Relaxed structures: PtSn4

The amount of Pd in PtSn4 was varied, by putting it in place of one Pt atom in cells of 30 and 20 atoms. In each cell the atoms and the lattice relaxed.

PtSn4 (Ccce), relaxed in PBEsol (CP2K):
{"group": "Ccce", "origin": 2, "cell": {"a": 6.525, "b": 11.643, "c": 6.516}, "sites": [["Pt", "4a", 0, 0.25, 0.25], ["Sn", "16i", 0.1668, 0.124, 0.5827]]}

Pd substituting for Pt in PtSn4 (Ccce), 16.7% Pd, relaxed in PBE (VASP) (doubtful: differences from other cells or methods may come from unequal k-meshes, smearings or other settings):
{"group": "C2", "cell": {"a": 14.607, "b": 11.655, "c": 9.21, "beta": 108.24}, "sites": [["Pd", "2b", 0, 0.8338, 0.5], ["Pt", "2a", 0, 0.8327, 0], ["Pt", "4c", 0.1661, 0.3327, 0.3327], ["Pt", "4c", 0.1665, 0.3339, 0.8329], ["Sn", "4c", 0.0001, 0.4589, 0.3326], ["Sn", "4c", 0.0003, 0.2078, 0.8327], ["Sn", "4c", 0.0546, 0.9585, 0.2772], ["Sn", "4c", 0.0553, 0.7085, 0.7776], ["Sn", "4c", 0.1117, 0.4588, 0.0558], ["Sn", "4c", 0.1117, 0.2078, 0.5559], ["Sn", "4c", 0.1665, 0.959, 0.0024], ["Sn", "4c", 0.1666, 0.708, 0.5017], ["Sn", "4c", 0.1671, 0.7079, 0.1659], ["Sn", "4c", 0.1671, 0.958, 0.667], ["Sn", "4c", 0.2218, 0.2084, 0.1101], ["Sn", "4c", 0.2221, 0.4584, 0.6103]]}

Pd substituting for Pt in PtSn4 (Ccce), 16.7% Pd, relaxed in r2SCAN (VASP) (doubtful: differences from other cells or methods may come from unequal k-meshes, smearings or other settings):
{"group": "C2", "cell": {"a": 14.412, "b": 11.508, "c": 9.105, "beta": 108.23}, "sites": [["Pd", "2b", 0, 0.8337, 0.5], ["Pt", "2a", 0, 0.8329, 0], ["Pt", "4c", 0.1661, 0.3329, 0.3329], ["Pt", "4c", 0.1664, 0.3338, 0.8329], ["Sn", "4c", 0.0005, 0.2074, 0.167], ["Sn", "4c", 0.0006, 0.4594, 0.6671], ["Sn", "4c", 0.0547, 0.9592, 0.2762], ["Sn", "4c", 0.0555, 0.7079, 0.7764], ["Sn", "4c", 0.1115, 0.4594, 0.0568], ["Sn", "4c", 0.1115, 0.2072, 0.557], ["Sn", "4c", 0.1661, 0.9585, 0.6671], ["Sn", "4c", 0.1663, 0.7073, 0.1658], ["Sn", "4c", 0.1673, 0.9595, 0.0023], ["Sn", "4c", 0.1674, 0.7075, 0.5014], ["Sn", "4c", 0.2219, 0.2078, 0.1092], ["Sn", "4c", 0.2223, 0.459, 0.6094]]}

Pd substituting for Pt in PtSn4 (Ccce), 16.7% Pd, relaxed in PBEsol (CP2K) (doubtful: differences from other cells or methods may come from unequal k-meshes, smearings or other settings):
{"group": "C2", "cell": {"a": 14.583, "b": 11.698, "c": 9.2, "beta": 108.23}, "sites": [["Pd", "2b", 0, 0.8336, 0.5], ["Pt", "2a", 0, 0.8329, 0], ["Pt", "4c", 0.1662, 0.3329, 0.3326], ["Pt", "4c", 0.1664, 0.3338, 0.8328], ["Sn", "4c", 0.0002, 0.4595, 0.3319], ["Sn", "4c", 0.0003, 0.2071, 0.832], ["Sn", "4c", 0.054, 0.9593, 0.2771], ["Sn", "4c", 0.0547, 0.7076, 0.7774], ["Sn", "4c", 0.1123, 0.4597, 0.0559], ["Sn", "4c", 0.1123, 0.2071, 0.556], ["Sn", "4c", 0.1665, 0.9597, 0.0031], ["Sn", "4c", 0.1665, 0.7073, 0.5024], ["Sn", "4c", 0.167, 0.9589, 0.666], ["Sn", "4c", 0.1671, 0.7072, 0.1652], ["Sn", "4c", 0.2211, 0.2076, 0.1099], ["Sn", "4c", 0.2215, 0.4593, 0.6102]]}

Pd substituting for Pt in PtSn4 (Ccce), 25% Pd, relaxed in PBE (VASP) (doubtful: differences from other cells or methods may come from unequal k-meshes, smearings or other settings):
{"group": "C222", "cell": {"a": 6.549, "b": 11.626, "c": 13.038}, "sites": [["Pd", "2b", 0, 0.5, 0], ["Pt", "2c", 0, 0.5, 0.5], ["Pt", "4i", 0, 0, 0.251], ["Sn", "8l", 0.1664, 0.3748, 0.3335], ["Sn", "8l", 0.1669, 0.1246, 0.0836], ["Sn", "8l", 0.1675, 0.1252, 0.5835], ["Sn", "8l", 0.1681, 0.3749, 0.8337]]}

Pd substituting for Pt in PtSn4 (Ccce), 25% Pd, relaxed in r2SCAN (VASP) (doubtful: differences from other cells or methods may come from unequal k-meshes, smearings or other settings):
{"group": "C222", "cell": {"a": 6.467, "b": 11.505, "c": 12.856}, "sites": [["Pd", "2b", 0, 0.5, 0], ["Pt", "2c", 0, 0.5, 0.5], ["Pt", "4i", 0, 0, 0.2511], ["Sn", "8l", 0.1675, 0.3742, 0.3327], ["Sn", "8l", 0.1682, 0.125, 0.0827], ["Sn", "8l", 0.1686, 0.1259, 0.5827], ["Sn", "8l", 0.1691, 0.3743, 0.8329]]}

Pd substituting for Pt in PtSn4 (Ccce), 25% Pd, relaxed in PBEsol (CP2K) (doubtful: differences from other cells or methods may come from unequal k-meshes, smearings or other settings):
{"group": "C222", "cell": {"a": 6.535, "b": 11.688, "c": 13.006}, "sites": [["Pd", "2b", 0, 0.5, 0], ["Pt", "2c", 0, 0.5, 0.5], ["Pt", "4i", 0, 0, 0.251], ["Sn", "8l", 0.1675, 0.3739, 0.3341], ["Sn", "8l", 0.1681, 0.1255, 0.0842], ["Sn", "8l", 0.1684, 0.1261, 0.5841], ["Sn", "8l", 0.1689, 0.374, 0.8344]]}
